Computed properties of Au4InSi (P-1)

The starting structure is a calculated one from the Alexandria database (agm005766602).

The geometry is from PBEsol (our DFT code, 420 eV cutoff) under symmetry constraints. Single-point runs followed with the hybrid HSE06 (our DFT code). Values from the machine-learned potential MACE-MPA-0 follow a separate relaxation.

Computing times, on virtual CPUs of a shared AMD EPYC server
Method | k-points | One run
PBEsol (our DFT code) | 8×4×5 | 2.2 min on 1 CPU
r2SCAN (VASP) | 8×4×5 | not given
HSE06 (our DFT code) | 8×4×5 | 4 min on 8 CPUs
MACE-MPA-0 | n/a | under 1 s on 1 CPU
One run is the wall time to compute the 12-atom cell from scratch, at fixed geometry with those k-points, plus any analysis of its bands, orbitals and charges, which differs between methods.

PBEsol: This metal's shear constants change too much with the k-mesh or smearing to give. HSE06 tends to make a metal's bands too wide and its moments too large, so a GGA is often nearer to measurement. The density of states is a broadened average over interpolated bands, and can be 20% or more from the value at the Fermi level itself.

The crystal is triclinic (P-1). Its primitive cell in fractional coordinates:
a, b, c = 4.484, 7.716, 7.564 Å; α, β, γ = 100.28°, 119.55°, 90.75°
Si 0.1089 0.7592 0.4172
Si 0.8911 0.2408 0.5828
In 0.3211 0.8728 0.0936
In 0.6789 0.1272 0.9064
Au 0.8556 0.478 0.1262
Au 0.1444 0.522 0.8738
Au 0.9873 0.9527 0.6856
Au 0.0127 0.0473 0.3144
Au 0.4386 0.3684 0.634
Au 0.5614 0.6316 0.366
Au 0.4328 0.2613 0.2209
Au 0.5672 0.7387 0.7791

Property | PBEsol | HSE06 | MACE-MPA-0
Formation energy (eV/atom) | −0.058 | n/a | −0.055
Volume per atom (Å³) | 18.53 | n/a | 19.91
Bulk modulus (GPa) | 68 | n/a | 63
Density of states within 0.4 eV of E_F (states/eV per atom) | 0.33 | 0.27 | n/a
Highest phonon at Γ (cm⁻¹) | 332 | n/a | 294

It has no band gap in PBEsol. It has none in HSE06 either.

At 0 K, PBEsol finds no imaginary vibration at the zone centre.